Relaxed structures: Y8GeP3S4

One point defect at a time was put into Y8GeP3S4: P vacancy; S vacancy (site 1 of 2). The perfect cell has 32 atoms. Its lattice was held, and the atoms relaxed.

Y8GeP3S4 (R-3m), relaxed in r2SCAN (VASP):
{"group": "R-3m", "cell": {"a": 7.978, "c": 19.525}, "sites": [["Ge", "3a", 0, 0, 0], ["P", "9e", 0, 0.5, 0], ["S", "3b", 0, 0, 0.5], ["S", "9d", 0, 0.5, 0.5], ["Y", "6c", 0, 0, 0.2531], ["Y", "18h", 0.0013, 0.5007, 0.2523]]}

Y8GeP3S4 (R-3m), relaxed in PBEsol (GPAW):
{"group": "R-3m", "cell": {"a": 7.874, "c": 19.235}, "sites": [["Ge", "3a", 0, 0, 0], ["P", "9e", 0, 0.5, 0], ["S", "3b", 0, 0, 0.5], ["S", "9d", 0, 0.5, 0.5], ["Y", "6c", 0, 0, 0.2523], ["Y", "18h", 0.0023, 0.5012, 0.2513]]}

A neutral P vacancy in Y8GeP3S4 (R-3m), 32-atom cell, relaxed in r2SCAN (VASP):
{"group": "C2/m", "cell": {"a": 13.819, "b": 7.978, "c": 13.808, "beta": 109.49}, "sites": [["Ge", "2a", 0, 0, 0], ["Ge", "2d", 0, 0.5, 0.5], ["P", "2b", 0, 0.5, 0], ["P", "4e", 0.25, 0.25, 0], ["P", "4f", 0.25, 0.25, 0.5], ["S", "4i", 0.2494, 0, 0.7496], ["S", "4i", 0.2495, 0.5, 0.7483], ["S", "8j", 0.0001, 0.2491, 0.749], ["Y", "4i", 0.1261, 0.5, 0.8788], ["Y", "4i", 0.1264, 0, 0.8777], ["Y", "4i", 0.1277, 0.5, 0.3795], ["Y", "4i", 0.1292, 0, 0.3781], ["Y", "8j", 0.1242, 0.2514, 0.1222], ["Y", "8j", 0.1264, 0.252, 0.6232]]}

A neutral P vacancy in Y8GeP3S4 (R-3m), 32-atom cell, relaxed in PBEsol (GPAW):
{"group": "C2/m", "cell": {"a": 13.639, "b": 7.874, "c": 13.605, "beta": 109.52}, "sites": [["Ge", "2a", 0, 0, 0], ["Ge", "2d", 0, 0.5, 0.5], ["P", "2b", 0, 0.5, 0], ["P", "4e", 0.25, 0.25, 0], ["P", "4f", 0.25, 0.25, 0.5], ["S", "4i", 0.2495, 0.5, 0.7481], ["S", "4i", 0.2495, 0, 0.7495], ["S", "8j", 0.0001, 0.2492, 0.7489], ["Y", "4i", 0.1257, 0.5, 0.8777], ["Y", "4i", 0.1264, 0, 0.8761], ["Y", "4i", 0.1276, 0.5, 0.3779], ["Y", "4i", 0.1286, 0, 0.3769], ["Y", "8j", 0.1249, 0.2522, 0.1237], ["Y", "8j", 0.1271, 0.2514, 0.6248]]}

A neutral S vacancy (site 1 of 2) in Y8GeP3S4 (R-3m), 32-atom cell, relaxed in r2SCAN (VASP):
{"group": "R-3m", "cell": {"a": 7.978, "c": 39.05}, "sites": [["Ge", "6c", 0, 0, 0.2507], ["P", "18h", 0.0006, 0.5003, 0.7497], ["S", "3b", 0, 0, 0.5], ["S", "9d", 0, 0.5, 0.5], ["S", "9e", 0, 0.5, 0], ["Y", "6c", 0, 0, 0.1231], ["Y", "6c", 0, 0, 0.3763], ["Y", "18h", 0.0002, 0.5001, 0.3758], ["Y", "18h", 0.002, 0.501, 0.1239]]}

A neutral S vacancy (site 1 of 2) in Y8GeP3S4 (R-3m), 32-atom cell, relaxed in PBEsol (GPAW):
{"group": "R-3m", "cell": {"a": 7.874, "c": 38.469}, "sites": [["Ge", "6c", 0, 0, 0.2492], ["P", "18h", 0.0007, 0.5003, 0.2497], ["S", "3a", 0, 0, 0], ["S", "9d", 0, 0.5, 0.5], ["S", "9e", 0, 0.5, 0], ["Y", "6c", 0, 0, 0.1241], ["Y", "6c", 0, 0, 0.3765], ["Y", "18h", 0.0009, 0.5005, 0.1245], ["Y", "18h", 0.0031, 0.5015, 0.6245]]}
